Relaxed structures: Li2PbGeCl6

In Li2PbGeCl6, a fraction x of the Li atoms was replaced by Na. Every composition used one cell of 10 atoms with 2 of these sites, and the atoms and the lattice relaxed.

Li2PbGeCl6 (R3), relaxed in vdW-DF3-opt2 (Quantum ESPRESSO):
{"group": "R3", "cell": {"a": 6.768, "c": 17.695}, "sites": [["Cl", "9b", 0.052, 0.3412, 0.5816], ["Cl", "9b", 0.0832, 0.7362, 0.0783], ["Ge", "3a", 0, 0, 0.3205], ["Li", "3a", 0, 0, 0.0023], ["Li", "3a", 0, 0, 0.5184], ["Pb", "3a", 0, 0, 0.8048]]}

Li2PbGeCl6 (R3), relaxed in r2SCAN (GPAW):
{"group": "R3", "cell": {"a": 6.865, "c": 18.09}, "sites": [["Cl", "9b", 0.0121, 0.4018, 0.7545], ["Cl", "9b", 0.0183, 0.5907, 0.2568], ["Ge", "3a", 0, 0, 0.671], ["Li", "3a", 0, 0, 0.0003], ["Li", "3a", 0, 0, 0.4796], ["Pb", "3a", 0, 0, 0.1896]]}

NaLiPbGeCl6 (R3), relaxed in vdW-DF3-opt2 (Quantum ESPRESSO):
{"group": "R3", "cell": {"a": 6.944, "c": 18.149}, "sites": [["Cl", "9b", 0.0021, 0.3669, 0.7554], ["Cl", "9b", 0.0359, 0.7387, 0.5886], ["Ge", "3a", 0, 0, 0.6783], ["Li", "3a", 0, 0, 0.4811], ["Na", "3a", 0, 0, 0.9935], ["Pb", "3a", 0, 0, 0.1893]]}

NaLiPbGeCl6 (R3), relaxed in r2SCAN (GPAW):
{"group": "R3", "cell": {"a": 7.042, "c": 18.764}, "sites": [["Cl", "9b", 0.0582, 0.343, 0.574], ["Cl", "9b", 0.0859, 0.7162, 0.0766], ["Ge", "3a", 0, 0, 0.3332], ["Li", "3a", 0, 0, 0.522], ["Na", "3a", 0, 0, 0.0033], ["Pb", "3a", 0, 0, 0.8153]]}

Na2PbGeCl6 (R3), relaxed in vdW-DF3-opt2 (Quantum ESPRESSO):
{"group": "R3", "cell": {"a": 7.051, "c": 18.611}, "sites": [["Cl", "9b", 0.0074, 0.3136, 0.9131], ["Cl", "9b", 0.0536, 0.6834, 0.0755], ["Ge", "3a", 0, 0, 0.3198], ["Na", "3a", 0, 0, 0.0102], ["Na", "3a", 0, 0, 0.518], ["Pb", "3a", 0, 0, 0.812]]}
